Relaxed structures: LiWF6

In LiWF6, one Li atom in 4 was replaced by Na, Mg or Ca. All runs used one cell of 32 atoms, in which the atoms and the lattice relaxed.

LiWF6 (Fm-3m), relaxed in r2SCAN:
{"group": "Fm-3m", "cell": {"a": 7.784}, "sites": [["F", "24e", 0, 0, 0.2567], ["Li", "4a", 0, 0, 0], ["W", "4b", 0, 0, 0.5]]}

Na substituting for Li in LiWF6 (Fm-3m), 1 in 4, relaxed in r2SCAN (doubtful: the cells may differ in a second way, such as a distortion that only some of them made, so their differences needn't come from the stated change):
32
Lattice="-5.509 -3.2596 4.0312 5.5389 -2.8032 4.3284 0.3377 6.1206 4.4377" pbc="T T T"
F 0.166 1.212 1.823
F 1.096 -1.728 3.002
F -1.724 -2.188 3.504
F 1.275 2.678 3.71
F 3.609 -1.892 3.776
F -0.923 0.614 4.966
F -3.76 0.092 5.233
F 1.738 0.422 5.377
F -0.809 4.548 5.457
F 0.134 -1.729 5.678
F -2.643 2.698 5.851
F 3.073 2.924 5.978
W 0.184 0.029 6.392
F -2.705 -2.867 6.806
F 3.01 -2.641 6.932
F 0.233 1.787 7.105
F 1.176 -4.49 7.326
F -1.371 -0.365 7.407
F 4.127 -0.035 7.551
F 1.29 -0.557 7.818
Li -2.571 -1.601 8.407
Li 2.953 -1.373 8.556
Li 0.352 3.089 8.611
F -3.242 1.949 9.008
F -0.908 -2.62 9.074
F 2.091 2.245 9.28
F -0.729 1.785 9.782
W 0.199 -3.003 10.572
W -2.402 1.459 10.626
W 3.122 1.687 10.775
F 0.201 -1.155 10.961
Na 0.367 0.058 12.79

Na substituting for Li in LiWF6 (Fm-3m), 1 in 4, relaxed in PBEsol:
32
Lattice="-5.5624 -3.2962 4.4378 5.5917 -3.1765 4.4874 0.0411 6.3479 4.6037" pbc="T T T"
F 0.065 1.386 1.693
F -2.488 0.007 3.098
F -1.694 -2.521 3.502
F 3.772 -2.207 3.728
F -4.188 0.365 5.492
F 4.274 0.434 5.506
F 0.038 -1.6 5.641
F -1.312 0.72 5.67
F 1.377 0.732 5.672
F -1.206 4.956 5.747
F -1.179 -4.242 5.852
F 3.049 3.087 5.964
W 0.035 -0.063 6.757
F -2.979 -3.212 7.551
F 1.249 4.117 7.662
F 1.276 -5.081 7.767
F -1.307 -0.858 7.843
F 1.383 -0.845 7.844
F 0.032 1.475 7.874
F -4.203 -0.56 8.008
F 4.258 -0.49 8.023
Li -2.746 -1.711 8.976
Li 2.831 -1.651 9.001
Li 0.056 3.111 9.059
F -3.702 2.082 9.787
F 1.764 2.396 10.012
F 2.559 -0.132 10.416
W 0.05 -3.299 11.22
W -2.726 1.463 11.278
W 2.851 1.523 11.303
F 0.005 -1.511 11.822
Na 0.07 -0.125 13.522

Mg substituting for Li in LiWF6 (Fm-3m), 1 in 4, relaxed in r2SCAN:
{"group": "Pm-3m", "cell": {"a": 7.821}, "sites": [["F", "6e", 0, 0, 0.2502], ["F", "6f", 0.2574, 0.5, 0.5], ["F", "12h", 0, 0.2424, 0.5], ["Li", "3c", 0, 0.5, 0.5], ["Mg", "1a", 0, 0, 0], ["W", "1b", 0.5, 0.5, 0.5], ["W", "3d", 0, 0, 0.5]]}

Mg substituting for Li in LiWF6 (Fm-3m), 1 in 4, relaxed in PBEsol:
{"group": "Pm-3m", "cell": {"a": 7.849}, "sites": [["F", "6e", 0, 0, 0.2513], ["F", "6f", 0.2582, 0.5, 0.5], ["F", "12h", 0, 0.2417, 0.5], ["Li", "3c", 0, 0.5, 0.5], ["Mg", "1a", 0, 0, 0], ["W", "1b", 0.5, 0.5, 0.5], ["W", "3d", 0, 0, 0.5]]}

Ca substituting for Li in LiWF6 (Fm-3m), 1 in 4, relaxed in r2SCAN (doubtful: the cells may differ in a second way, such as a distortion that only some of them made, so their differences needn't come from the stated change):
32
Lattice="-5.1745 -3.5148 4.3566 5.2056 -3.4712 4.3532 -0.0232 6.3872 4.159" pbc="T T T"
F -0.92 -0.8 1.863
F 2.048 -0.109 3.008
F 0.968 2.55 3.561
F -1.725 -2.6 3.657
F 3.428 -2.216 3.876
Li 2.585 1.456 4.253
F -1.09 0.394 5.038
F -2.068 3.133 5.314
F 0.41 -1.83 5.381
F -4.338 -1.737 5.39
F 1.486 0.632 5.703
F -3.784 0.827 5.848
F -1.055 -4.298 5.938
W 2.574 4.65 6.334
W -0.001 -0.301 6.432
W 5.189 -0.28 6.431
F 1.052 3.696 6.926
F 3.782 -1.431 7.017
F -1.489 -1.234 7.161
F 4.336 1.134 7.475
F -0.413 1.228 7.483
F 2.066 -3.735 7.551
F 1.087 -0.996 7.826
Li -0.014 2.89 8.512
Ca 5.177 2.914 8.51
Li 2.602 -2.039 8.608
F -3.431 1.614 8.988
F 1.722 1.998 9.209
F -0.971 -3.154 9.304
F -2.051 -0.493 9.857
W 2.59 1.157 10.689
F 0.918 0.198 11.002

Ca substituting for Li in LiWF6 (Fm-3m), 1 in 4, relaxed in PBEsol:
32
Lattice="-5.5166 -3.361 4.5113 5.5464 -3.3159 4.5067 -0.0243 6.4251 4.5631" pbc="T T T"
F -1.132 -0.78 1.713
F -1.302 2.084 3.118
F 1.266 2.696 3.584
F 3.78 -2.203 3.815
Li 2.756 1.553 4.532
F 1.759 -4.032 5.479
F -2.499 3.351 5.554
F 0.005 -1.671 5.672
F -4.904 -1.607 5.673
F -1.351 0.659 5.696
F 1.34 0.672 5.7
F -1.186 -4.335 5.924
F 3.021 3.077 5.981
W -0.003 -0.128 6.788
W 5.529 -0.105 6.786
W 2.743 4.765 6.814
F -3.026 -3.333 7.596
F 1.18 4.08 7.653
F -1.346 -0.928 7.876
F 1.344 -0.915 7.88
F -0.012 1.414 7.904
F 4.898 1.352 7.903
F 2.493 -3.607 8.023
F -1.765 3.776 8.097
Li 2.771 -1.786 9.042
Li -0.015 3.086 9.071
Ca 5.516 3.107 9.067
F -3.786 1.947 9.761
F -1.272 -2.952 9.992
F 1.297 -2.34 10.459
W 2.758 1.427 11.323
F 1.127 0.524 11.863
